Relaxed structures: MgZnGa

Films of MgZnGa with (11-20) faces were cut to different thicknesses. Each has the bulk's composition, and bare surfaces. The in-plane lattice was held at the bulk's, and all atoms relaxed.

MgZnGa (P-6m2), relaxed in PBEsol:
{"group": "P-6m2", "cell": {"a": 4.335, "c": 3.172}, "sites": [["Ga", "1f", "2/3", "1/3", 0.5], ["Mg", "1a", 0, 0, 0], ["Zn", "1d", "1/3", "2/3", 0.5]]}

MgZnGa (P-6m2), relaxed in r2SCAN+D3(BJ):
{"group": "P-6m2", "cell": {"a": 4.302, "c": 3.165}, "sites": [["Ga", "1f", "2/3", "1/3", 0.5], ["Mg", "1a", 0, 0, 0], ["Zn", "1d", "1/3", "2/3", 0.5]]}

The (11-20) surface of MgZnGa (P-6m2), 6.5 Å film, relaxed in r2SCAN:
9
Lattice="3.2493 0 0 0 7.465 0 0 0 17.3298" pbc="T T F"
Ga 1.625 6.192 6.335
Zn 1.625 1.244 6.396
Mg 0 3.744 6.481
Ga 1.625 2.49 8.665
Zn 1.625 5.037 8.665
Mg 0 7.439 8.665
Mg 0 3.744 10.849
Zn 1.625 1.244 10.934
Ga 1.625 6.192 10.994

The (11-20) surface of MgZnGa (P-6m2), 6.5 Å film, relaxed in PBEsol:
9
Lattice="3.1719 0 0 0 7.508 0 0 0 17.3298" pbc="T T F"
Ga 1.586 6.235 6.324
Zn 1.586 1.257 6.386
Mg 0 3.752 6.45
Ga 1.586 2.512 8.665
Zn 1.586 5.055 8.665
Mg 0 7.486 8.665
Zn 1.586 1.257 10.944
Mg 0 3.752 10.88
Ga 1.586 6.235 11.006

The (11-20) surface of MgZnGa (P-6m2), 6.5 Å film, relaxed in r2SCAN+D3(BJ):
9
Lattice="3.1654 0 0 0 7.4509 0 0 0 17.3298" pbc="T T F"
Ga 1.583 6.182 6.321
Zn 1.583 1.247 6.379
Mg 0 3.733 6.457
Ga 1.583 2.487 8.665
Zn 1.583 5.02 8.665
Mg 0 7.425 8.665
Mg 0 3.733 10.873
Zn 1.583 1.247 10.951
Ga 1.583 6.182 11.009

The (11-20) surface of MgZnGa (P-6m2), 8.7 Å film, relaxed in r2SCAN:
12
Lattice="3.2493 0 0 0 7.465 0 0 0 19.4947" pbc="T T F"
Zn 1.625 1.273 6.303
Ga 1.625 6.211 6.347
Mg 0 3.735 6.393
Ga 1.625 2.465 8.624
Zn 1.625 4.994 8.626
Mg 0 7.449 8.599
Zn 1.625 1.262 10.869
Mg 0 3.717 10.896
Ga 1.625 6.197 10.87
Mg 0 0.003 13.102
Ga 1.625 2.478 13.148
Zn 1.625 5.005 13.191

The (11-20) surface of MgZnGa (P-6m2), 8.7 Å film, relaxed in PBEsol:
12
Lattice="3.1719 0 0 0 7.508 0 0 0 19.4947" pbc="T T F"
Zn 1.586 1.282 6.315
Ga 1.586 6.248 6.326
Mg 0 3.746 6.397
Ga 1.586 2.484 8.633
Zn 1.586 5.022 8.622
Mg 0 7.495 8.611
Zn 1.586 1.268 10.873
Mg 0 3.741 10.884
Ga 1.586 6.238 10.862
Mg 0 7.5 13.098
Ga 1.586 2.494 13.168
Zn 1.586 5.036 13.18

The (11-20) surface of MgZnGa (P-6m2), 8.7 Å film, relaxed in r2SCAN+D3(BJ):
12
Lattice="3.1654 0 0 0 7.4509 0 0 0 19.4947" pbc="T T F"
Zn 1.583 1.272 6.308
Ga 1.583 6.197 6.332
Mg 0 3.724 6.405
Ga 1.583 2.464 8.633
Zn 1.583 4.984 8.629
Mg 0 7.438 8.613
Zn 1.583 1.258 10.865
Mg 0 3.713 10.881
Ga 1.583 6.189 10.862
Mg 0 7.449 13.09
Ga 1.583 2.471 13.162
Zn 1.583 4.998 13.187

The (11-20) surface of MgZnGa (P-6m2), 10.8 Å film, relaxed in r2SCAN:
15
Lattice="3.2493 0 0 0 7.465 0 0 0 21.6596" pbc="T T F"
Zn 1.625 1.263 6.321
Ga 1.625 6.202 6.288
Mg 0 3.73 6.401
Ga 1.625 2.48 8.611
Zn 1.625 5.003 8.602
Mg 0 7.444 8.584
Zn 1.625 1.246 10.83
Mg 0 3.745 10.83
Ga 1.625 6.216 10.83
Ga 1.625 2.48 13.049
Zn 1.625 5.003 13.058
Mg 0 7.444 13.075
Zn 1.625 1.263 15.338
Mg 0 3.73 15.258
Ga 1.625 6.202 15.372

The (11-20) surface of MgZnGa (P-6m2), 10.8 Å film, relaxed in PBEsol:
15
Lattice="3.1719 0 0 0 7.508 0 0 0 21.6596" pbc="T T F"
Zn 1.586 1.277 6.316
Ga 1.586 6.236 6.275
Mg 0 3.737 6.389
Ga 1.586 2.499 8.61
Zn 1.586 5.029 8.594
Mg 0 7.498 8.58
Zn 1.586 1.255 10.83
Mg 0 3.758 10.83
Ga 1.586 6.254 10.83
Ga 1.586 2.499 13.05
Zn 1.586 5.029 13.066
Mg 0 7.498 13.08
Zn 1.586 1.277 15.343
Mg 0 3.737 15.27
Ga 1.586 6.236 15.385

The (11-20) surface of MgZnGa (P-6m2), 10.8 Å film, relaxed in r2SCAN+D3(BJ):
15
Lattice="3.1654 0 0 0 7.4509 0 0 0 21.6596" pbc="T T F"
Zn 1.583 1.27 6.311
Ga 1.583 6.187 6.287
Mg 0 3.714 6.4
Ga 1.583 2.473 8.616
Zn 1.583 4.992 8.604
Mg 0 7.44 8.587
Zn 1.583 1.248 10.83
Mg 0 3.729 10.83
Ga 1.583 6.204 10.83
Ga 1.583 2.473 13.043
Zn 1.583 4.992 13.055
Mg 0 7.44 13.073
Zn 1.583 1.27 15.348
Mg 0 3.714 15.259
Ga 1.583 6.187 15.373

The (11-20) surface of MgZnGa (P-6m2), 13.0 Å film, relaxed in r2SCAN:
18
Lattice="3.2493 0 0 0 7.465 0 0 0 23.8244" pbc="T T F"
Zn 1.625 1.267 6.331
Ga 1.625 6.21 6.295
Mg 0 3.732 6.448
Ga 1.625 2.481 8.615
Zn 1.625 5.003 8.612
Mg 0 7.454 8.604
Zn 1.625 1.242 10.814
Mg 0 3.729 10.825
Ga 1.625 6.207 10.827
Ga 1.625 2.474 12.998
Zn 1.625 4.974 13.011
Mg 0 7.461 13
Zn 1.625 1.27 15.212
Mg 0 3.722 15.22
Ga 1.625 6.213 15.209
Mg 0 -0.001 17.377
Ga 1.625 2.478 17.529
Zn 1.625 5 17.494

The (11-20) surface of MgZnGa (P-6m2), 13.0 Å film, relaxed in PBEsol:
18
Lattice="3.1719 0 0 0 7.508 0 0 0 23.8244" pbc="T T F"
Ga 1.586 6.243 6.248
Zn 1.586 1.275 6.326
Mg 0 3.735 6.419
Ga 1.586 2.505 8.612
Zn 1.586 5.027 8.59
Mg 0 7.505 8.595
Zn 1.586 1.246 10.816
Mg 0 3.755 10.819
Ga 1.586 6.25 10.81
Mg 0 0.001 13.005
Ga 1.586 2.496 13.014
Zn 1.586 5 13.008
Zn 1.586 1.273 15.234
Mg 0 3.751 15.229
Ga 1.586 6.259 15.212
Mg 0 7.489 17.405
Zn 1.586 5.029 17.498
Ga 1.586 2.489 17.577

The (11-20) surface of MgZnGa (P-6m2), 13.0 Å film, relaxed in r2SCAN+D3(BJ):
18
Lattice="3.1654 0 0 0 7.4509 0 0 0 23.8244" pbc="T T F"
Zn 1.583 1.266 6.337
Ga 1.583 6.194 6.276
Mg 0 3.717 6.445
Ga 1.583 2.48 8.627
Zn 1.583 4.989 8.612
Mg 0 7.445 8.61
Zn 1.583 1.238 10.822
Mg 0 3.725 10.825
Ga 1.583 6.201 10.821
Ga 1.583 2.476 13.003
Zn 1.583 4.964 13.002
Mg 0 7.45 12.999
Zn 1.583 1.264 15.212
Mg 0 3.72 15.214
Ga 1.583 6.205 15.198
Mg 0 7.442 17.379
Ga 1.583 2.469 17.549
Zn 1.583 4.991 17.487
